Relaxed structures: Nb2CN

Biaxial strain was applied to Nb2CN in the (001) plane. Positive strain is tensile. Indices refer to the conventional cell of the ordered crystal (C2/m). On the cubic axes of the simpler crystal in which C and N aren't told apart, (001) is of the type {210}. The atoms and the rest of the lattice relaxed, so that the only stress is the imposed one.

Nb2CN (C2/m), relaxed in PBE (VASP):
{"group": "C2/m", "cell": {"a": 9.968, "b": 4.435, "c": 6.342, "beta": 108.75}, "sites": [["C", "2d", 0, 0.5, 0.5], ["C", "4i", 0.1651, 0, 0.3316], ["N", "2b", 0, 0.5, 0], ["N", "4i", 0.1689, 0, 0.8337], ["Nb", "2a", 0, 0, 0], ["Nb", "2c", 0, 0, 0.5], ["Nb", "4i", 0.1657, 0.5, 0.3461], ["Nb", "4i", 0.1671, 0.5, 0.8224]]}

Nb2CN (C2/m), -1.5% biaxial strain in the (001) plane, relaxed in PBE (VASP):
{"group": "C2/m", "cell": {"a": 9.818, "b": 4.368, "c": 6.408, "beta": 108.67}, "sites": [["C", "2d", 0, 0.5, 0.5], ["C", "4i", 0.1646, 0, 0.3315], ["N", "2b", 0, 0.5, 0], ["N", "4i", 0.1691, 0, 0.8335], ["Nb", "2a", 0, 0, 0], ["Nb", "2c", 0, 0, 0.5], ["Nb", "4i", 0.1667, 0.5, 0.3465], ["Nb", "4i", 0.1672, 0.5, 0.8221]]}

Nb2CN (C2/m), -3% biaxial strain in the (001) plane, relaxed in PBE (VASP):
{"group": "C2/m", "cell": {"a": 9.669, "b": 4.302, "c": 6.477, "beta": 108.66}, "sites": [["C", "2d", 0, 0.5, 0.5], ["C", "4i", 0.1643, 0, 0.3312], ["N", "2b", 0, 0.5, 0], ["N", "4i", 0.1693, 0, 0.8333], ["Nb", "2a", 0, 0, 0], ["Nb", "2c", 0, 0, 0.5], ["Nb", "4i", 0.1672, 0.5, 0.8224], ["Nb", "4i", 0.1674, 0.5, 0.3469]]}

Nb2CN (C2/m), -4.5% biaxial strain in the (001) plane, relaxed in PBE (VASP):
{"group": "C2/m", "cell": {"a": 9.52, "b": 4.235, "c": 6.552, "beta": 108.67}, "sites": [["C", "2d", 0, 0.5, 0.5], ["C", "4i", 0.1639, 0, 0.3306], ["N", "2b", 0, 0.5, 0], ["N", "4i", 0.1696, 0, 0.8338], ["Nb", "2a", 0, 0, 0], ["Nb", "2c", 0, 0, 0.5], ["Nb", "4i", 0.1664, 0.5, 0.8214], ["Nb", "4i", 0.1684, 0.5, 0.347]]}

Nb2CN (C2/m), -4.5% biaxial strain in the (001) plane, other dimensions held, relaxed in PBE (VASP):
{"group": "C2/m", "cell": {"a": 9.519, "b": 4.235, "c": 6.313, "beta": 107.97}, "sites": [["C", "2d", 0, 0.5, 0.5], ["C", "4i", 0.1648, 0, 0.3309], ["N", "2b", 0, 0.5, 0], ["N", "4i", 0.1685, 0, 0.8337], ["Nb", "2a", 0, 0, 0], ["Nb", "2c", 0, 0, 0.5], ["Nb", "4i", 0.166, 0.5, 0.8241], ["Nb", "4i", 0.1679, 0.5, 0.3445]]}
